Relaxed structures: AlB5N6

One point defect at a time was put into AlB5N6: N vacancy (site 1 of 3); N vacancy (site 3 of 3); B vacancy (site 2 of 2). The perfect cell has 36 atoms. Its lattice was held, and the atoms relaxed.

A neutral N vacancy (site 1 of 3) in AlB5N6 (P31m), 36-atom cell, spin-polarized, relaxed in PBE (GPAW):
35
Lattice="-3.9969 -2.3076 4.3261 -3.9969 2.3076 -4.3261 0 -4.6152 -4.3261" pbc="T T T"
N -2.643 -3.092 -7.004
N -3.999 -0.742 -7.004
N -5.272 -3.044 -6.878
N -3.858 -3.932 -4.889
N -1.296 -3.621 -4.885
N -2.843 -1.641 -4.877
N -5.334 -1.375 -4.889
N -3.784 0.688 -4.885
Al -5.642 -3.257 -4.512
B -2.701 -3.069 -4.325
B -4.008 -0.805 -4.325
N -3.967 -5.377 -2.724
N -2.667 -3.074 -2.717
N -3.996 -0.772 -2.717
N -6.64 -0.747 -2.724
N -5.346 -3.087 -2.514
N -1.31 -0.756 -2.486
B -3.95 -3.88 -2.152
B -5.335 -1.481 -2.152
B -6.697 -3.866 -2.106
B -1.323 -3.779 -2.121
B -2.722 -1.571 -2.134
B -3.934 0.744 -2.121
N -3.781 -3.985 -0.565
N -2.856 -1.649 -0.579
N -5.342 -1.282 -0.565
Al -1.319 -0.762 -0.075
Al -5.313 -3.068 -0.039
B -2.645 -3.086 -0.019
B -3.995 -0.748 -0.019
B -4.034 -5.351 0.087
B -6.651 -0.818 0.087
B -2.634 -1.521 2.083
B -3.916 -3.843 2.214
B -5.286 -1.47 2.214

A neutral N vacancy (site 3 of 3) in AlB5N6 (P31m), 36-atom cell, spin-polarized, relaxed in PBE (GPAW):
{"group": "R3m", "cell": {"a": 7.994, "c": 12.978}, "sites": [["Al", "3a", 0, 0, 0.2132], ["Al", "3a", 0, 0, 0.552], ["Al", "3a", 0, 0, 0.9251], ["B", "9b", 0.2064, 0.4127, 0.7231], ["B", "9b", 0.2184, 0.4368, 0.0565], ["B", "9b", 0.2211, 0.4422, 0.3939], ["B", "18c", 0.0004, 0.3348, 0.2198], ["N", "3a", 0, 0, 0.3592], ["N", "3a", 0, 0, 0.6952], ["N", "9b", 0.2061, 0.4122, 0.8415], ["N", "9b", 0.2071, 0.4142, 0.1761], ["N", "9b", 0.2107, 0.4213, 0.5143], ["N", "18c", 0.0035, 0.3342, 0.345]]}

A neutral B vacancy (site 2 of 2) in AlB5N6 (P31m), 36-atom cell, spin-polarized, relaxed in PBE (GPAW):
{"group": "R3", "cell": {"a": 7.994, "c": 12.978}, "sites": [["Al", "9b", 0.0021, 0.6754, 0.5535], ["B", "3a", 0, 0, 0.2212], ["B", "3a", 0, 0, 0.8889], ["B", "9b", 0.0023, 0.3354, 0.5545], ["B", "9b", 0.2157, 0.4487, 0.0572], ["B", "9b", 0.218, 0.1028, 0.7247], ["B", "9b", 0.2185, 0.1039, 0.0583], ["N", "3a", 0, 0, 0.0133], ["N", "3a", 0, 0, 0.3455], ["N", "3a", 0, 0, 0.6931], ["N", "9b", 0.001, 0.6671, 0.3634], ["N", "9b", 0.0011, 0.3355, 0.3452], ["N", "9b", 0.1957, 0.4467, 0.173], ["N", "9b", 0.2053, 0.0787, 0.8461], ["N", "9b", 0.2074, 0.0835, 0.1785]]}
